Relaxed structures: Ba2LaRuO6

In Ba2LaRuO6, one Ru atom in 4 was replaced by Zn, Ge or Pt. All runs used one cell of 40 atoms, in which the atoms and the lattice relaxed.

Zn substituting for Ru in Ba2LaRuO6 (R-3), 1 in 4, spin-polarized, not the ground state, relaxed in r2SCAN:
{"group": "R-3", "cell": {"a": 12.137, "c": 14.688}, "sites": [["Ba", "6c", 0, 0, 0.2554], ["Ba", "18f", 0.0092, 0.5051, 0.2501], ["La", "3a", 0, 0, 0], ["La", "9e", 0, 0.5, 0], ["O", "18f", 0.0138, 0.7779, 0.7613], ["O", "18f", 0.0223, 0.2819, 0.7525], ["O", "18f", 0.065, 0.184, 0.9088], ["O", "18f", 0.0682, 0.9106, 0.4209], ["Ru", "9d", 0, 0.5, 0.5], ["Zn", "3b", 0, 0, 0.5]]}

Zn substituting for Ru in Ba2LaRuO6 (R-3), 1 in 4, spin-polarized, not the ground state, relaxed in PBEsol:
{"group": "R-3", "cell": {"a": 12.084, "c": 14.516}, "sites": [["Ba", "6c", 0, 0, 0.2589], ["Ba", "18f", 0.0106, 0.5052, 0.2503], ["La", "3a", 0, 0, 0], ["La", "9e", 0, 0.5, 0], ["O", "18f", 0.0165, 0.7831, 0.759], ["O", "18f", 0.0214, 0.2858, 0.7539], ["O", "18f", 0.0627, 0.9043, 0.42], ["O", "18f", 0.0636, 0.1847, 0.9094], ["Ru", "9d", 0, 0.5, 0.5], ["Zn", "3b", 0, 0, 0.5]]}

Zn substituting for Ru in Ba2LaRuO6 (R-3), 1 in 4, spin-polarized, not the ground state, relaxed in r2SCAN+rVV10:
{"group": "R-3", "cell": {"a": 12.097, "c": 14.626}, "sites": [["Ba", "6c", 0, 0, 0.255], ["Ba", "18f", 0.0094, 0.5051, 0.2501], ["La", "3a", 0, 0, 0], ["La", "9e", 0, 0.5, 0], ["O", "18f", 0.0135, 0.7781, 0.7613], ["O", "18f", 0.0223, 0.2822, 0.7523], ["O", "18f", 0.0644, 0.1839, 0.9089], ["O", "18f", 0.0681, 0.9108, 0.4211], ["Ru", "9d", 0, 0.5, 0.5], ["Zn", "3b", 0, 0, 0.5]]}

Ge substituting for Ru in Ba2LaRuO6 (R-3), 1 in 4, spin-polarized, not the ground state, relaxed in r2SCAN:
{"group": "R-3", "cell": {"a": 12.115, "c": 14.676}, "sites": [["Ba", "6c", 0, 0, 0.256], ["Ba", "18f", 0.0101, 0.5053, 0.2497], ["Ge", "3b", 0, 0, 0.5], ["La", "3a", 0, 0, 0], ["La", "9e", 0, 0.5, 0], ["O", "18f", 0.0133, 0.7767, 0.7611], ["O", "18f", 0.0217, 0.2806, 0.7525], ["O", "18f", 0.0648, 0.9146, 0.4242], ["O", "18f", 0.0659, 0.1841, 0.9087], ["Ru", "9d", 0, 0.5, 0.5]]}

Ge substituting for Ru in Ba2LaRuO6 (R-3), 1 in 4, spin-polarized, not the ground state, relaxed in PBEsol:
{"group": "R-3", "cell": {"a": 12.048, "c": 14.515}, "sites": [["Ba", "6c", 0, 0, 0.2564], ["Ba", "18f", 0.0099, 0.5054, 0.2506], ["Ge", "3b", 0, 0, 0.5], ["La", "3a", 0, 0, 0], ["La", "9e", 0, 0.5, 0], ["O", "18f", 0.0138, 0.7801, 0.7603], ["O", "18f", 0.0217, 0.2839, 0.7522], ["O", "18f", 0.0618, 0.911, 0.4234], ["O", "18f", 0.0632, 0.1843, 0.9093], ["Ru", "9d", 0, 0.5, 0.5]]}

Ge substituting for Ru in Ba2LaRuO6 (R-3), 1 in 4, spin-polarized, not the ground state, relaxed in r2SCAN+rVV10:
{"group": "R-3", "cell": {"a": 12.077, "c": 14.612}, "sites": [["Ba", "6c", 0, 0, 0.2557], ["Ba", "18f", 0.0101, 0.5053, 0.2498], ["Ge", "3b", 0, 0, 0.5], ["La", "3a", 0, 0, 0], ["La", "9e", 0, 0.5, 0], ["O", "18f", 0.013, 0.7771, 0.7613], ["O", "18f", 0.0219, 0.2812, 0.7522], ["O", "18f", 0.0646, 0.9145, 0.4241], ["O", "18f", 0.065, 0.1841, 0.9089], ["Ru", "9d", 0, 0.5, 0.5]]}

Pt substituting for Ru in Ba2LaRuO6 (R-3), 1 in 4, spin-polarized, not the ground state, relaxed in r2SCAN:
{"group": "R-3", "cell": {"a": 12.167, "c": 14.703}, "sites": [["Ba", "6c", 0, 0, 0.2515], ["Ba", "18f", 0.0024, 0.5016, 0.2517], ["La", "3a", 0, 0, 0], ["La", "9e", 0, 0.5, 0], ["O", "18f", 0.015, 0.7785, 0.7593], ["O", "18f", 0.0199, 0.2808, 0.7543], ["O", "18f", 0.061, 0.9074, 0.4224], ["O", "18f", 0.067, 0.1832, 0.9096], ["Pt", "3b", 0, 0, 0.5], ["Ru", "9d", 0, 0.5, 0.5]]}

Pt substituting for Ru in Ba2LaRuO6 (R-3), 1 in 4, spin-polarized, not the ground state, relaxed in PBEsol:
{"group": "R-3", "cell": {"a": 12.09, "c": 14.535}, "sites": [["Ba", "6c", 0, 0, 0.2536], ["Ba", "18f", 0.0051, 0.5032, 0.2521], ["La", "3a", 0, 0, 0], ["La", "9e", 0, 0.5, 0], ["O", "18f", 0.0149, 0.7809, 0.7595], ["O", "18f", 0.0211, 0.2838, 0.753], ["O", "18f", 0.0611, 0.9064, 0.4216], ["O", "18f", 0.064, 0.1836, 0.9098], ["Pt", "3b", 0, 0, 0.5], ["Ru", "9d", 0, 0.5, 0.5]]}

Pt substituting for Ru in Ba2LaRuO6 (R-3), 1 in 4, spin-polarized, not the ground state, relaxed in r2SCAN+rVV10:
{"group": "R-3", "cell": {"a": 12.129, "c": 14.636}, "sites": [["Ba", "6c", 0, 0, 0.2514], ["Ba", "18f", 0.0026, 0.5018, 0.2517], ["La", "3a", 0, 0, 0], ["La", "9e", 0, 0.5, 0], ["O", "18f", 0.0148, 0.7789, 0.7592], ["O", "18f", 0.0199, 0.2812, 0.754], ["O", "18f", 0.0607, 0.9071, 0.4224], ["O", "18f", 0.0664, 0.1832, 0.9098], ["Pt", "3b", 0, 0, 0.5], ["Ru", "9d", 0, 0.5, 0.5]]}
